Crystal record: Zr2Pt3Se10 (C2/m)

The starting structure is that of PtSe2 (P-3m1), with 2/5 of the Pt replaced by Zr in one ordered arrangement.

How was it computed?
The geometry is from r2SCAN+D3(BJ) (our DFT code, 500 eV cutoff) under symmetry constraints. Single-point runs followed with the hybrid HSE06+D3(BJ) (our DFT code). Values from rVV10 (our DFT code) follow a separate relaxation.

Computing times, on virtual CPUs of a shared AMD EPYC server
Method | k-points | One run
r2SCAN+D3(BJ) (our DFT code) | 8×8×2 | 2 min on 2 CPUs
r2SCAN+D3(BJ) (VASP) | 8×8×2 | not given
rVV10 (our DFT code) | 8×8×2 | 68 s on 2 CPUs
r2SCAN+rVV10 (our DFT code) | 8×8×2 | 63 s on 2 CPUs
HSEsol+SOC (our DFT code) | 4×4×1 | 3.6 min on 8 CPUs
HSE06+D3(BJ) (our DFT code) | 6×6×2 | 69 s on 8 CPUs
One run is the wall time to compute the 15-atom cell from scratch, at fixed geometry with those k-points, plus any analysis of its bands, orbitals and charges, which differs between methods. Semilocal runs correct the energies, forces and stresses of HSE06+D3(BJ) (our DFT code) for a coarse k-mesh, and a single run's time leaves them out.

Spin-orbit coupling is left out of the properties listed below, though the crystal holds Pt. The HSE06+D3(BJ) k-mesh is coarse, which can put its gap about 0.05 eV off.

Where are the atoms?
data_Zr2Pt3Se10
_symmetry_space_group_name_H-M 'C2/m'
_symmetry_Int_Tables_number 12
_cell_length_a 13.808
_cell_length_b 3.738
_cell_length_c 13.561
_cell_angle_alpha 90
_cell_angle_beta 94.01
_cell_angle_gamma 90
loop_
_atom_site_label
_atom_site_fract_x
_atom_site_fract_y
_atom_site_fract_z
Se1 0.1306 0 0.4811
Se2 0.4714 0 0.3115
Se3 0.7278 0 0.266
Se4 0.0518 0 0.1155
Se5 0.3458 0 0.0871
Zr1 0.3002 0 0.3908
Pt1 0.1007 0 0.7972
Pt2 0 0.5 0

What is known of its stability?
At 0 K, rVV10 finds no imaginary vibration at the zone centre.

What does the calculation predict?
Property | r2SCAN+D3(BJ) | HSE06+D3(BJ) | rVV10
Band gap (eV) | 0.66 | 0.99 | 0.28
Formation energy (eV/atom) | −0.869 | n/a | −0.709
Volume per atom (Å³) | 23.27 | n/a | 23.99
Bulk modulus (GPa) | n/a | n/a | 38
Harmonic-mean hole mass (m_e) | 1.02 | 0.79 | n/a
Shear modulus (GPa) | n/a | n/a | 18

In r2SCAN+D3(BJ) the gap is indirect; the valence edge is mainly Se p; the conduction edge is mainly Se p, Zr d and Pt d. Local-orbital LDA in the program SIESTA disagrees on the harmonic-mean hole mass, giving 1.34 m_e.